Relaxed structures: GeSi4C2

Biaxial strain was applied to GeSi4C2 in the (0001) plane. Positive strain is tensile. Indices refer to the conventional cell of the ordered crystal (R3m). The atoms and the rest of the lattice relaxed, so that the only stress is the imposed one.

GeSi4C2 (R3m), relaxed in PBEsol:
{"group": "R3m", "cell": {"a": 3.337, "c": 61.577}, "sites": [["C", "3a", 0, 0, 0.0687], ["C", "3a", 0, 0, 0.322], ["C", "3a", 0, 0, 0.4981], ["C", "3a", 0, 0, 0.932], ["Ge", "3a", 0, 0, 0.175], ["Ge", "3a", 0, 0, 0.2146], ["Si", "3a", 0, 0, 0.0378], ["Si", "3a", 0, 0, 0.3529], ["Si", "3a", 0, 0, 0.4673], ["Si", "3a", 0, 0, 0.6079], ["Si", "3a", 0, 0, 0.6462], ["Si", "3a", 0, 0, 0.7442], ["Si", "3a", 0, 0, 0.7822], ["Si", "3a", 0, 0, 0.9012]]}

GeSi4C2 (R3m), relaxed in HSE06:
{"group": "R3m", "cell": {"a": 3.379, "c": 60.814}, "sites": [["C", "3a", 0, 0, 0.0688], ["C", "3a", 0, 0, 0.322], ["C", "3a", 0, 0, 0.4982], ["C", "3a", 0, 0, 0.9315], ["Ge", "3a", 0, 0, 0.1751], ["Ge", "3a", 0, 0, 0.215], ["Si", "3a", 0, 0, 0.0375], ["Si", "3a", 0, 0, 0.3533], ["Si", "3a", 0, 0, 0.467], ["Si", "3a", 0, 0, 0.6075], ["Si", "3a", 0, 0, 0.6462], ["Si", "3a", 0, 0, 0.7445], ["Si", "3a", 0, 0, 0.783], ["Si", "3a", 0, 0, 0.9003]]}

GeSi4C2 (R3m), +0.5% biaxial strain in the (0001) plane, relaxed in r2SCAN:
{"group": "R3m", "cell": {"a": 3.399, "c": 60.811}, "sites": [["C", "3a", 0, 0, 0.0688], ["C", "3a", 0, 0, 0.322], ["C", "3a", 0, 0, 0.4983], ["C", "3a", 0, 0, 0.9314], ["Ge", "3a", 0, 0, 0.1753], ["Ge", "3a", 0, 0, 0.2152], ["Si", "3a", 0, 0, 0.0375], ["Si", "3a", 0, 0, 0.3533], ["Si", "3a", 0, 0, 0.4671], ["Si", "3a", 0, 0, 0.6074], ["Si", "3a", 0, 0, 0.6461], ["Si", "3a", 0, 0, 0.7446], ["Si", "3a", 0, 0, 0.783], ["Si", "3a", 0, 0, 0.9001]]}

GeSi4C2 (R3m), +0.5% biaxial strain in the (0001) plane, relaxed in PBEsol:
{"group": "R3m", "cell": {"a": 3.353, "c": 61.355}, "sites": [["C", "3a", 0, 0, 0.0688], ["C", "3a", 0, 0, 0.3219], ["C", "3a", 0, 0, 0.4982], ["C", "3a", 0, 0, 0.9319], ["Ge", "3a", 0, 0, 0.1751], ["Ge", "3a", 0, 0, 0.2148], ["Si", "3a", 0, 0, 0.0377], ["Si", "3a", 0, 0, 0.3529], ["Si", "3a", 0, 0, 0.4673], ["Si", "3a", 0, 0, 0.6077], ["Si", "3a", 0, 0, 0.6462], ["Si", "3a", 0, 0, 0.7442], ["Si", "3a", 0, 0, 0.7824], ["Si", "3a", 0, 0, 0.901]]}

GeSi4C2 (R3m), +0.5% biaxial strain in the (0001) plane, relaxed in HSE06:
{"group": "R3m", "cell": {"a": 3.396, "c": 60.664}, "sites": [["C", "3a", 0, 0, 0.0688], ["C", "3a", 0, 0, 0.322], ["C", "3a", 0, 0, 0.4982], ["C", "3a", 0, 0, 0.9315], ["Ge", "3a", 0, 0, 0.175], ["Ge", "3a", 0, 0, 0.2151], ["Si", "3a", 0, 0, 0.0374], ["Si", "3a", 0, 0, 0.3535], ["Si", "3a", 0, 0, 0.4669], ["Si", "3a", 0, 0, 0.6075], ["Si", "3a", 0, 0, 0.6463], ["Si", "3a", 0, 0, 0.7445], ["Si", "3a", 0, 0, 0.7831], ["Si", "3a", 0, 0, 0.9003]]}

GeSi4C2 (R3m), +1% biaxial strain in the (0001) plane, relaxed in r2SCAN:
{"group": "R3m", "cell": {"a": 3.416, "c": 60.662}, "sites": [["C", "3a", 0, 0, 0.0688], ["C", "3a", 0, 0, 0.322], ["C", "3a", 0, 0, 0.4982], ["C", "3a", 0, 0, 0.9314], ["Ge", "3a", 0, 0, 0.1752], ["Ge", "3a", 0, 0, 0.2152], ["Si", "3a", 0, 0, 0.0374], ["Si", "3a", 0, 0, 0.3535], ["Si", "3a", 0, 0, 0.4669], ["Si", "3a", 0, 0, 0.6074], ["Si", "3a", 0, 0, 0.6462], ["Si", "3a", 0, 0, 0.7446], ["Si", "3a", 0, 0, 0.7831], ["Si", "3a", 0, 0, 0.9]]}

GeSi4C2 (R3m), +1% biaxial strain in the (0001) plane, relaxed in PBEsol:
{"group": "R3m", "cell": {"a": 3.37, "c": 61.15}, "sites": [["C", "3a", 0, 0, 0.0682], ["C", "3a", 0, 0, 0.5017], ["C", "3a", 0, 0, 0.6781], ["C", "3a", 0, 0, 0.9312], ["Ge", "3a", 0, 0, 0.7851], ["Ge", "3a", 0, 0, 0.8248], ["Si", "3a", 0, 0, 0.0992], ["Si", "3a", 0, 0, 0.2175], ["Si", "3a", 0, 0, 0.2558], ["Si", "3a", 0, 0, 0.3539], ["Si", "3a", 0, 0, 0.3924], ["Si", "3a", 0, 0, 0.5327], ["Si", "3a", 0, 0, 0.647], ["Si", "3a", 0, 0, 0.9624]]}

GeSi4C2 (R3m), +1% biaxial strain in the (0001) plane, relaxed in HSE06:
{"group": "R3m", "cell": {"a": 3.413, "c": 60.512}, "sites": [["C", "3a", 0, 0, 0.0685], ["C", "3a", 0, 0, 0.5018], ["C", "3a", 0, 0, 0.678], ["C", "3a", 0, 0, 0.9312], ["Ge", "3a", 0, 0, 0.7848], ["Ge", "3a", 0, 0, 0.825], ["Si", "3a", 0, 0, 0.0998], ["Si", "3a", 0, 0, 0.2169], ["Si", "3a", 0, 0, 0.2555], ["Si", "3a", 0, 0, 0.3537], ["Si", "3a", 0, 0, 0.3925], ["Si", "3a", 0, 0, 0.5332], ["Si", "3a", 0, 0, 0.6464], ["Si", "3a", 0, 0, 0.9627]]}

GeSi4C2 (R3m), +1.5% biaxial strain in the (0001) plane, relaxed in r2SCAN:
{"group": "R3m", "cell": {"a": 3.432, "c": 60.52}, "sites": [["C", "3a", 0, 0, 0.0686], ["C", "3a", 0, 0, 0.5018], ["C", "3a", 0, 0, 0.678], ["C", "3a", 0, 0, 0.9311], ["Ge", "3a", 0, 0, 0.7847], ["Ge", "3a", 0, 0, 0.8248], ["Si", "3a", 0, 0, 0.1001], ["Si", "3a", 0, 0, 0.2168], ["Si", "3a", 0, 0, 0.2554], ["Si", "3a", 0, 0, 0.3538], ["Si", "3a", 0, 0, 0.3926], ["Si", "3a", 0, 0, 0.5332], ["Si", "3a", 0, 0, 0.6464], ["Si", "3a", 0, 0, 0.9627]]}

GeSi4C2 (R3m), +1.5% biaxial strain in the (0001) plane, relaxed in PBEsol:
{"group": "R3m", "cell": {"a": 3.387, "c": 60.979}, "sites": [["C", "3a", 0, 0, 0.0683], ["C", "3a", 0, 0, 0.5017], ["C", "3a", 0, 0, 0.6782], ["C", "3a", 0, 0, 0.9312], ["Ge", "3a", 0, 0, 0.7849], ["Ge", "3a", 0, 0, 0.8248], ["Si", "3a", 0, 0, 0.0994], ["Si", "3a", 0, 0, 0.2174], ["Si", "3a", 0, 0, 0.2558], ["Si", "3a", 0, 0, 0.3539], ["Si", "3a", 0, 0, 0.3925], ["Si", "3a", 0, 0, 0.5327], ["Si", "3a", 0, 0, 0.6469], ["Si", "3a", 0, 0, 0.9624]]}

GeSi4C2 (R3m), +1.5% biaxial strain in the (0001) plane, relaxed in HSE06:
{"group": "R3m", "cell": {"a": 3.43, "c": 60.355}, "sites": [["C", "3a", 0, 0, 0.0685], ["C", "3a", 0, 0, 0.5018], ["C", "3a", 0, 0, 0.678], ["C", "3a", 0, 0, 0.9312], ["Ge", "3a", 0, 0, 0.7847], ["Ge", "3a", 0, 0, 0.825], ["Si", "3a", 0, 0, 0.1], ["Si", "3a", 0, 0, 0.2167], ["Si", "3a", 0, 0, 0.2555], ["Si", "3a", 0, 0, 0.3537], ["Si", "3a", 0, 0, 0.3926], ["Si", "3a", 0, 0, 0.5333], ["Si", "3a", 0, 0, 0.6463], ["Si", "3a", 0, 0, 0.9628]]}

GeSi4C2 (R3m), +1.5% biaxial strain in the (0001) plane, other dimensions held, relaxed in r2SCAN:
{"group": "R3m", "cell": {"a": 3.432, "c": 60.96}, "sites": [["C", "3a", 0, 0, 0.0687], ["C", "3a", 0, 0, 0.5018], ["C", "3a", 0, 0, 0.6779], ["C", "3a", 0, 0, 0.9312], ["Ge", "3a", 0, 0, 0.7847], ["Ge", "3a", 0, 0, 0.8248], ["Si", "3a", 0, 0, 0.1], ["Si", "3a", 0, 0, 0.2168], ["Si", "3a", 0, 0, 0.2554], ["Si", "3a", 0, 0, 0.3538], ["Si", "3a", 0, 0, 0.3926], ["Si", "3a", 0, 0, 0.5332], ["Si", "3a", 0, 0, 0.6464], ["Si", "3a", 0, 0, 0.9626]]}

GeSi4C2 (R3m), +1.5% biaxial strain in the (0001) plane, other dimensions held, relaxed in PBEsol:
{"group": "R3m", "cell": {"a": 3.387, "c": 61.592}, "sites": [["C", "3a", 0, 0, 0.0683], ["C", "3a", 0, 0, 0.5018], ["C", "3a", 0, 0, 0.678], ["C", "3a", 0, 0, 0.9313], ["Ge", "3a", 0, 0, 0.785], ["Ge", "3a", 0, 0, 0.8249], ["Si", "3a", 0, 0, 0.0993], ["Si", "3a", 0, 0, 0.2174], ["Si", "3a", 0, 0, 0.2558], ["Si", "3a", 0, 0, 0.3538], ["Si", "3a", 0, 0, 0.3924], ["Si", "3a", 0, 0, 0.5328], ["Si", "3a", 0, 0, 0.6469], ["Si", "3a", 0, 0, 0.9624]]}

GeSi4C2 (R3m), +1.5% biaxial strain in the (0001) plane, other dimensions held, relaxed in HSE06:
{"group": "R3m", "cell": {"a": 3.43, "c": 60.825}, "sites": [["C", "3a", 0, 0, 0.0686], ["C", "3a", 0, 0, 0.5019], ["C", "3a", 0, 0, 0.6778], ["C", "3a", 0, 0, 0.9313], ["Ge", "3a", 0, 0, 0.7847], ["Ge", "3a", 0, 0, 0.825], ["Si", "3a", 0, 0, 0.0999], ["Si", "3a", 0, 0, 0.2168], ["Si", "3a", 0, 0, 0.2555], ["Si", "3a", 0, 0, 0.3537], ["Si", "3a", 0, 0, 0.3925], ["Si", "3a", 0, 0, 0.5333], ["Si", "3a", 0, 0, 0.6463], ["Si", "3a", 0, 0, 0.9627]]}
